Trigonal CuCNSe from first principles

This crystal was modelled from CuCNS (R3m) by replacing S by Se.

How was it computed?
Structure relaxed by PBEsol in the program VASP. Also run on that structure: the hybrid B3LYP (VASP) and r2SCAN (GPAW). Relaxed separately: the machine-learned potential MACE-MPA-0.

Computing times, on virtual CPUs of a shared server
Method | k-points | One run
PBEsol (VASP) | 10×10×10 | not given
r2SCAN (GPAW) | 10×10×10 | 6.6 min on 4 CPUs
B3LYP (VASP) | 5×5×5 | not given
MACE-MPA-0 | n/a | under 1 s on 1 CPU
One run is the wall time to compute the 4-atom cell from scratch, at fixed geometry with those k-points, plus any analysis of its bands, orbitals and charges, which differs between methods.

The formation energy's elemental references include diamond-cubic C.

Where are the atoms?
The crystal is trigonal (R3m). Its primitive cell in extended XYZ format, in Å:
4
Lattice="3.9895 0 0 -1.9947 -3.455 0 0 2.3033 -5.5782" pbc="T T T"
C 0 0 -3.075
N 0 0 -1.902
Se 0 0 -4.903
Cu 0 0 -0.038

What is known of its stability?
At 0 K, PBEsol finds no imaginary vibration at the zone centre, though MACE-MPA-0 finds a vibration that is very soft or unstable. In PBEsol it is unstable against its elements.

What does the calculation predict?
Property | Method and value
Band gap (eV) | PBEsol gives 1.82, B3LYP gives 3.42, r2SCAN gives 2.17
Formation energy (eV/atom) | PBEsol gives 0.286, MACE-MPA-0 gives 0.169
Volume per atom (Å³) | PBEsol gives 19.22, MACE-MPA-0 gives 19.82
Mean static permittivity | PBEsol gives 5.9
Bulk modulus (GPa) | PBEsol gives 48, MACE-MPA-0 gives 46
Harmonic-mean electron mass (m_e) | PBEsol gives 0.477, r2SCAN gives 0.578
Harmonic-mean hole mass (m_e) | PBEsol gives 0.47, r2SCAN gives 0.51
Mean electronic permittivity | PBEsol gives 5.02

In PBEsol the gap is indirect; the valence edge is mainly Cu d and Se p; the conduction edge is mainly Se s and Cu s.